Relaxed structures: Ag3AlGa2S6

The Al and Ga atoms of Ag3AlGa2S6 were arranged in different patterns on the sites that they share. All patterns used one cell of 24 atoms with 6 of these sites, and the atoms and the lattice relaxed.

Ag3AlGa2S6 (P31m), P31m order with 67% unlike pairs, relaxed in HSE06 (VASP):
{"group": "P31m", "cell": {"a": 6.155, "c": 6.85}, "sites": [["Ag", "3c", 0, 0.6716, 0.0008], ["Al", "1a", 0, 0, 0.4554], ["Ga", "2b", "1/3", "2/3", 0.4681], ["S", "3c", 0, 0.3296, 0.2554], ["S", "3c", 0, 0.6724, 0.6449]]}

Ag3AlGa2S6 (P31m), P31m order with 67% unlike pairs, relaxed in PBEsol (VASP):
{"group": "P31m", "cell": {"a": 6.112, "c": 6.746}, "sites": [["Ag", "3c", 0, 0.6712, 0.0031], ["Al", "1a", 0, 0, 0.4546], ["Ga", "2b", "1/3", "2/3", 0.4689], ["S", "3c", 0, 0.331, 0.2488], ["S", "3c", 0, 0.6727, 0.6489]]}

Ag3AlGa2S6 (P31m), P31m order with 67% unlike pairs, relaxed in r2SCAN (VASP):
{"group": "P31m", "cell": {"a": 6.148, "c": 6.843}, "sites": [["Ag", "3c", 0, 0.33, 0.9996], ["Al", "1a", 0, 0, 0.5433], ["Ga", "2b", "1/3", "2/3", 0.5322], ["S", "3c", 0, 0.3279, 0.3535], ["S", "3c", 0, 0.6702, 0.746]]}

Ag3AlGa2S6 (P31c), relaxed in PBEsol (VASP):
{"group": "P31c", "cell": {"a": 6.112, "c": 13.492}, "sites": [["Ag", "6c", 0.0046, 0.6671, 0.9977], ["Al", "2b", "1/3", "2/3", 0.2234], ["Ga", "2a", 0, 0, 0.2307], ["Ga", "2b", "1/3", "2/3", 0.7308], ["S", "6c", 0.0028, 0.3359, 0.1206], ["S", "6c", 0.0064, 0.6667, 0.3206]]}

Ag3AlGa2S6 (P31m), P31m order with 33% unlike pairs, unstable to distortion according to a learned potential, relaxed in HSE06 (VASP):
{"group": "P31m", "cell": {"a": 6.155, "c": 13.701}, "sites": [["Ag", "3c", 0, 0.6598, 0.9972], ["Ag", "3c", 0, 0.667, 0.496], ["Al", "2b", "1/3", "2/3", 0.2256], ["Ga", "1a", 0, 0, 0.2336], ["Ga", "1a", 0, 0, 0.7279], ["Ga", "2b", "1/3", "2/3", 0.728], ["S", "3c", 0, 0.3332, 0.6223], ["S", "3c", 0, 0.3373, 0.1254], ["S", "3c", 0, 0.6607, 0.3178], ["S", "3c", 0, 0.6668, 0.8195]]}

Ag3AlGa2S6 (P31m), P31m order with 33% unlike pairs, unstable to distortion according to a learned potential, relaxed in PBEsol (VASP):
{"group": "P31m", "cell": {"a": 6.111, "c": 13.495}, "sites": [["Ag", "3c", 0, 0.6618, 0.9981], ["Ag", "3c", 0, 0.6665, 0.4973], ["Al", "2b", "1/3", "2/3", 0.2255], ["Ga", "1a", 0, 0, 0.2339], ["Ga", "1a", 0, 0, 0.7281], ["Ga", "2b", "1/3", "2/3", 0.7282], ["S", "3c", 0, 0.3331, 0.6191], ["S", "3c", 0, 0.336, 0.1222], ["S", "3c", 0, 0.6603, 0.3198], ["S", "3c", 0, 0.6668, 0.8215]]}

Ag3AlGa2S6 (P31m), P31m order with 33% unlike pairs, unstable to distortion according to a learned potential, relaxed in r2SCAN (VASP):
{"group": "P31m", "cell": {"a": 6.148, "c": 13.69}, "sites": [["Ag", "3c", 0, 0.6539, 0.9966], ["Ag", "3c", 0, 0.6679, 0.4959], ["Al", "2b", "1/3", "2/3", 0.2261], ["Ga", "1a", 0, 0, 0.2333], ["Ga", "1a", 0, 0, 0.728], ["Ga", "2b", "1/3", "2/3", 0.7281], ["S", "3c", 0, 0.3332, 0.6215], ["S", "3c", 0, 0.3369, 0.125], ["S", "3c", 0, 0.6609, 0.3187], ["S", "3c", 0, 0.6669, 0.8203]]}
